Computed properties of Ca2Pd2Sn3Ge (Cm)

Ca2Pd2Sn3Ge was derived from CaPdSn2 (Cmcm) by replacing 25% of the Sn by Ge in an ordered pattern.

Structure relaxed by r2SCAN in the program VASP. Relaxed separately: PBEsol (GPAW) and the machine-learned potential PET-MAD-S 1.6.

Computing times, on virtual CPUs of a shared Intel Xeon server
Method | k-points | One run
r2SCAN (VASP) | 10×10×6 | not given
PBEsol (GPAW) | 10×10×6 | 3 min on 8 CPUs
PET-MAD-S 1.6 | n/a | under 1 s on 1 CPU
One run is the wall time to compute the 8-atom cell from scratch, at fixed geometry with those k-points, plus any analysis of its bands, orbitals and charges, which differs between methods.

The density of states is a broadened average over interpolated bands, and can be 20% or more from the value at the Fermi level itself.

data_Ca2Pd2Sn3Ge
_symmetry_space_group_name_H-M 'Cm'
_symmetry_Int_Tables_number 8
_cell_length_a 11.073
_cell_length_b 4.422
_cell_length_c 7.28
_cell_angle_alpha 90
_cell_angle_beta 91.68
_cell_angle_gamma 90
loop_
_atom_site_label
_atom_site_fract_x
_atom_site_fract_y
_atom_site_fract_z
Ca1 0.0723 0 0.7502
Ca2 0.9249 0 0.2288
Pd1 0.8021 0 0.7703
Pd2 0.2052 0 0.2431
Ge1 0.3558 0 0.9536
Sn1 0.6318 0 0.0448
Sn2 0.6464 0 0.4557
Sn3 0.3615 0 0.5535

At 0 K, PET-MAD-S 1.6 finds no imaginary vibration in a supercell of 64 atoms. Its r2SCAN energy of mixing from CaPdSn2 and CaPdGe2 in the Cmcm structure is +14 meV/atom.

Property | r2SCAN | PBEsol | PET-MAD-S 1.6
Formation energy (eV/atom) | −0.658 | −0.696 | −0.656
Volume per atom (Å³) | 22.27 | 21.64 | 22.07
Bulk modulus (GPa) | n/a | n/a | 64
Density of states within 0.4 eV of E_F (states/eV per atom) | 0.34 | 0.36 | n/a

It has no band gap in r2SCAN.